Relaxed structures: Sr2Mg4InGa3

One point defect at a time was put into Sr2Mg4InGa3: In-on-Ga antisite (4-fold site); Mg-on-Ga antisite (5-fold site). The perfect cell has 30 atoms. Its lattice was held, and the atoms relaxed.

Sr2Mg4InGa3 (P-4m2), relaxed in r2SCAN (VASP):
{"group": "P-4m2", "cell": {"a": 4.592, "c": 11.905}, "sites": [["Ga", "1d", 0, 0, 0.5], ["Ga", "2g", 0, 0.5, 0.1329], ["In", "1c", 0.5, 0.5, 0.5], ["Mg", "1a", 0, 0, 0], ["Mg", "1b", 0.5, 0.5, 0], ["Mg", "2g", 0, 0.5, 0.3583], ["Sr", "2g", 0, 0.5, 0.7554]]}

Sr2Mg4InGa3 (P-4m2), relaxed in PBEsol (GPAW):
{"group": "P-4m2", "cell": {"a": 4.552, "c": 11.939}, "sites": [["Ga", "1d", 0, 0, 0.5], ["Ga", "2g", 0, 0.5, 0.1344], ["In", "1c", 0.5, 0.5, 0.5], ["Mg", "1a", 0, 0, 0], ["Mg", "1b", 0.5, 0.5, 0], ["Mg", "2g", 0, 0.5, 0.3581], ["Sr", "2g", 0, 0.5, 0.7552]]}

A neutral In-on-Ga antisite (4-fold site) in Sr2Mg4InGa3 (P-4m2), 30-atom cell, relaxed in r2SCAN (VASP):
{"group": "C222", "cell": {"a": 6.494, "b": 19.482, "c": 11.905}, "sites": [["Ga", "4h", 0, 0.33, 0.5], ["Ga", "4k", 0.25, 0.25, 0.1308], ["Ga", "8l", 0.2494, 0.4165, 0.8683], ["In", "2c", 0, 0.5, 0.5], ["In", "2d", 0, 0, 0.5], ["In", "4h", 0, 0.1688, 0.5], ["Mg", "2a", 0, 0, 0], ["Mg", "2b", 0, 0.5, 0], ["Mg", "4g", 0, 0.1666, 0], ["Mg", "4g", 0, 0.3335, 0], ["Mg", "4k", 0.25, 0.25, 0.3545], ["Mg", "8l", 0.2382, 0.4122, 0.6447], ["Sr", "4k", 0.25, 0.25, 0.7595], ["Sr", "8l", 0.2452, 0.0825, 0.2418]]}

A neutral In-on-Ga antisite (4-fold site) in Sr2Mg4InGa3 (P-4m2), 30-atom cell, relaxed in PBEsol (GPAW):
{"group": "C222", "cell": {"a": 6.437, "b": 19.311, "c": 11.939}, "sites": [["Ga", "4h", 0, 0.3298, 0.5], ["Ga", "4k", 0.25, 0.25, 0.1321], ["Ga", "8l", 0.2495, 0.4167, 0.8665], ["In", "2c", 0, 0.5, 0.5], ["In", "2d", 0, 0, 0.5], ["In", "4h", 0, 0.1689, 0.5], ["Mg", "2a", 0, 0, 0], ["Mg", "2b", 0, 0.5, 0], ["Mg", "4g", 0, 0.1665, 0], ["Mg", "4g", 0, 0.3337, 0], ["Mg", "4k", 0.25, 0.25, 0.3543], ["Mg", "8l", 0.2386, 0.4124, 0.6442], ["Sr", "4k", 0.25, 0.25, 0.7591], ["Sr", "8l", 0.2451, 0.0824, 0.2427]]}

A neutral Mg-on-Ga antisite (5-fold site) in Sr2Mg4InGa3 (P-4m2), 30-atom cell, relaxed in r2SCAN (VASP):
30
Lattice="4.592 4.592 0 -9.1839 4.592 0 0 0 11.9055" pbc="T T T"
Mg -4.592 4.592 0.033
Mg -2.296 6.888 0.031
Mg -2.4 2.328 0.111
Mg -0.035 4.695 0.112
Mg -6.783 6.856 0.111
Mg -4.557 9.081 0.112
Ga 2.296 4.592 1.535
Ga -6.879 4.585 1.652
Ga -2.305 4.599 1.652
Sr 0 2.296 2.895
Sr -4.648 2.35 2.969
Sr -4.536 6.834 2.969
Mg 2.296 4.592 4.162
Mg -2.243 4.541 4.337
Mg -6.941 4.643 4.337
In -2.447 2.203 5.92
Ga 0.079 4.713 5.905
In -2.296 6.888 5.937
In -6.737 6.981 5.92
Ga -4.671 9.063 5.905
Ga -4.592 4.592 5.959
Mg 0 2.296 7.305
Mg -4.545 6.872 7.672
Mg -0.047 6.904 7.672
Sr -6.844 4.572 8.933
Sr -2.34 4.612 8.933
Sr 2.296 4.592 8.897
Mg 0 2.296 10.258
Ga -4.607 6.906 10.316
Ga 0.015 6.87 10.316

A neutral Mg-on-Ga antisite (5-fold site) in Sr2Mg4InGa3 (P-4m2), 30-atom cell, relaxed in PBEsol (GPAW):
30
Lattice="4.5516 4.5516 0 -9.1031 4.5516 0 0 0 11.9387" pbc="T T T"
Mg -4.552 4.552 0.015
Mg -2.276 6.827 0.014
Mg -2.354 2.295 0.107
Mg -0.021 4.628 0.108
Mg -6.749 6.808 0.107
Mg -4.531 9.027 0.108
Ga 2.276 4.552 1.604
Ga -6.815 4.539 1.659
Ga -2.288 4.564 1.659
Sr 0 2.276 2.931
Sr -4.593 2.315 2.971
Sr -4.51 6.788 2.971
Mg 2.276 4.552 4.225
Mg -2.241 4.52 4.319
Mg -6.862 4.583 4.319
In -2.418 2.227 5.941
Ga 0.043 4.668 5.932
In -6.685 6.876 5.941
Ga -4.594 8.986 5.932
Ga -4.552 4.552 5.971
In -2.276 6.827 5.953
Mg 0 2.276 7.363
Mg -4.503 6.804 7.697
Mg -0.048 6.85 7.697
Sr 2.276 4.552 8.886
Sr -6.789 4.532 8.961
Sr -2.314 4.571 8.961
Mg 0 2.276 10.251
Ga 0.029 6.795 10.33
Ga -4.58 6.859 10.33
